Relaxed structures: PuRu2Si2

Biaxial strain was applied to PuRu2Si2 in the (001) plane. Positive strain is tensile. The atoms and the rest of the lattice relaxed, so that the only stress is the imposed one.

PuRu2Si2 (Fmmm), spin-polarized, not the ground state, relaxed in PBEsol (VASP):
{"group": "Fmmm", "cell": {"a": 5.786, "b": 5.808, "c": 9.641}, "sites": [["Pu", "4a", 0, 0, 0], ["Ru", "8f", 0.25, 0.25, 0.25], ["Si", "8i", 0, 0, 0.3721]]}

PuRu2Si2 (Fmmm), spin-polarized, not the ground state, relaxed in r2SCAN (VASP):
{"group": "Fmmm", "cell": {"a": 5.892, "b": 5.909, "c": 9.644}, "sites": [["Pu", "4a", 0, 0, 0], ["Ru", "8f", 0.25, 0.25, 0.25], ["Si", "8i", 0, 0, 0.3676]]}

PuRu2Si2 (Fmmm), +1.2% biaxial strain in the (001) plane, spin-polarized, not the ground state, relaxed in PBEsol (VASP):
{"group": "Fmmm", "cell": {"a": 5.856, "b": 5.877, "c": 9.538}, "sites": [["Pu", "4a", 0, 0, 0], ["Ru", "8f", 0.25, 0.25, 0.25], ["Si", "8i", 0, 0, 0.3706]]}

PuRu2Si2 (Fmmm), +1.2% biaxial strain in the (001) plane, spin-polarized, not the ground state, relaxed in r2SCAN (VASP):
{"group": "Fmmm", "cell": {"a": 5.963, "b": 5.98, "c": 9.561}, "sites": [["Pu", "4a", 0, 0, 0], ["Ru", "8f", 0.25, 0.25, 0.25], ["Si", "8i", 0, 0, 0.3665]]}

PuRu2Si2 (Fmmm), +2.4% biaxial strain in the (001) plane, spin-polarized, not the ground state, relaxed in PBEsol (VASP):
{"group": "Fmmm", "cell": {"a": 5.925, "b": 5.947, "c": 9.447}, "sites": [["Pu", "4a", 0, 0, 0], ["Ru", "8f", 0.25, 0.25, 0.25], ["Si", "8i", 0, 0, 0.3693]]}

PuRu2Si2 (Fmmm), +3.6% biaxial strain in the (001) plane, spin-polarized, not the ground state, relaxed in PBEsol (VASP):
{"group": "Fmmm", "cell": {"a": 5.994, "b": 6.017, "c": 9.361}, "sites": [["Pu", "4a", 0, 0, 0], ["Ru", "8f", 0.25, 0.25, 0.25], ["Si", "8i", 0, 0, 0.3681]]}

PuRu2Si2 (Fmmm), +3.6% biaxial strain in the (001) plane, spin-polarized, not the ground state, relaxed in r2SCAN (VASP):
{"group": "Cmmm", "cell": {"a": 6.121, "b": 9.43, "c": 6.104}, "sites": [["Pu", "2a", 0, 0, 0], ["Pu", "2c", 0, 0.5, 0.5], ["Ru", "8m", 0.25, 0.25, 0.2496], ["Si", "4i", 0, 0.3647, 0], ["Si", "4j", 0, 0.1358, 0.5]]}

PuRu2Si2 (Fmmm), +3.6% biaxial strain in the (001) plane, other dimensions held, spin-polarized, not the ground state, relaxed in PBEsol (VASP):
{"group": "Fmmm", "cell": {"a": 5.994, "b": 6.017, "c": 9.641}, "sites": [["Pu", "4a", 0, 0, 0], ["Ru", "8f", 0.25, 0.25, 0.25], ["Si", "8i", 0, 0, 0.3668]]}

PuRu2Si2 (Fmmm), +3.6% biaxial strain in the (001) plane, other dimensions held, spin-polarized, not the ground state, relaxed in r2SCAN (VASP):
{"group": "Cmmm", "cell": {"a": 6.121, "b": 9.643, "c": 6.104}, "sites": [["Pu", "2a", 0, 0, 0], ["Pu", "2c", 0, 0.5, 0.5], ["Ru", "8m", 0.25, 0.25, 0.2494], ["Si", "4i", 0, 0.3628, 0], ["Si", "4j", 0, 0.1377, 0.5]]}
